Relaxed structures: BeSe

Biaxial strain was applied to BeSe in the (001) plane. Positive strain is tensile. The atoms and the rest of the lattice relaxed, so that the only stress is the imposed one.

BeSe (F-43m), -0.5% biaxial strain in the (001) plane, relaxed in r2SCAN (our DFT code):
{"group": "I-4m2", "cell": {"a": 3.632, "c": 5.182}, "sites": [["Be", "2a", 0, 0, 0], ["Se", "2d", 0, 0.5, 0.75]]}

BeSe (F-43m), -0.5% biaxial strain in the (001) plane, relaxed in PBEsol (VASP):
{"group": "I-4m2", "cell": {"a": 3.613, "c": 5.156}, "sites": [["Be", "2a", 0, 0, 0], ["Se", "2d", 0, 0.5, 0.75]]}

BeSe (F-43m), -0.5% biaxial strain in the (001) plane, relaxed in LDA (our DFT code):
{"group": "I-4m2", "cell": {"a": 3.575, "c": 5.102}, "sites": [["Be", "2a", 0, 0, 0], ["Se", "2d", 0, 0.5, 0.75]]}

BeSe (F-43m), -0.5% biaxial strain in the (001) plane, relaxed in r2SCAN+rVV10 (VASP):
{"group": "I-4m2", "cell": {"a": 3.627, "c": 5.176}, "sites": [["Be", "2a", 0, 0, 0], ["Se", "2d", 0, 0.5, 0.75]]}

BeSe (F-43m), +0.5% biaxial strain in the (001) plane, relaxed in r2SCAN (our DFT code):
{"group": "I-4m2", "cell": {"a": 3.668, "c": 5.142}, "sites": [["Be", "2a", 0, 0, 0], ["Se", "2d", 0, 0.5, 0.75]]}

BeSe (F-43m), +0.5% biaxial strain in the (001) plane, relaxed in PBEsol (VASP):
{"group": "I-4m2", "cell": {"a": 3.649, "c": 5.113}, "sites": [["Be", "2a", 0, 0, 0], ["Se", "2d", 0, 0.5, 0.75]]}

BeSe (F-43m), +0.5% biaxial strain in the (001) plane, relaxed in LDA (our DFT code):
{"group": "I-4m2", "cell": {"a": 3.611, "c": 5.061}, "sites": [["Be", "2a", 0, 0, 0], ["Se", "2d", 0, 0.5, 0.75]]}

BeSe (F-43m), +0.5% biaxial strain in the (001) plane, relaxed in r2SCAN+rVV10 (VASP):
{"group": "I-4m2", "cell": {"a": 3.664, "c": 5.135}, "sites": [["Be", "2a", 0, 0, 0], ["Se", "2c", 0, 0.5, 0.25]]}

BeSe (F-43m), +1% biaxial strain in the (001) plane, relaxed in r2SCAN (our DFT code):
{"group": "I-4m2", "cell": {"a": 3.687, "c": 5.122}, "sites": [["Be", "2a", 0, 0, 0], ["Se", "2c", 0, 0.5, 0.25]]}

BeSe (F-43m), +1% biaxial strain in the (001) plane, relaxed in PBEsol (VASP):
{"group": "I-4m2", "cell": {"a": 3.667, "c": 5.092}, "sites": [["Be", "2a", 0, 0, 0], ["Se", "2d", 0, 0.5, 0.75]]}

BeSe (F-43m), +1% biaxial strain in the (001) plane, relaxed in LDA (our DFT code):
{"group": "I-4m2", "cell": {"a": 3.629, "c": 5.039}, "sites": [["Be", "2a", 0, 0, 0], ["Se", "2d", 0, 0.5, 0.75]]}

BeSe (F-43m), +1% biaxial strain in the (001) plane, relaxed in r2SCAN+rVV10 (VASP):
{"group": "I-4m2", "cell": {"a": 3.682, "c": 5.113}, "sites": [["Be", "2a", 0, 0, 0], ["Se", "2c", 0, 0.5, 0.25]]}

BeSe (F-43m), +1% biaxial strain in the (001) plane, other dimensions held, relaxed in r2SCAN (our DFT code):
{"group": "I-4m2", "cell": {"a": 3.687, "c": 5.162}, "sites": [["Be", "2a", 0, 0, 0], ["Se", "2c", 0, 0.5, 0.25]]}

BeSe (F-43m), +1% biaxial strain in the (001) plane, other dimensions held, relaxed in PBEsol (VASP):
{"group": "I-4m2", "cell": {"a": 3.667, "c": 5.135}, "sites": [["Be", "2a", 0, 0, 0], ["Se", "2d", 0, 0.5, 0.75]]}

BeSe (F-43m), +1% biaxial strain in the (001) plane, other dimensions held, relaxed in LDA (our DFT code):
{"group": "I-4m2", "cell": {"a": 3.629, "c": 5.082}, "sites": [["Be", "2a", 0, 0, 0], ["Se", "2d", 0, 0.5, 0.75]]}

BeSe (F-43m), +1% biaxial strain in the (001) plane, other dimensions held, relaxed in r2SCAN+rVV10 (VASP):
{"group": "I-4m2", "cell": {"a": 3.682, "c": 5.156}, "sites": [["Be", "2a", 0, 0, 0], ["Se", "2c", 0, 0.5, 0.25]]}
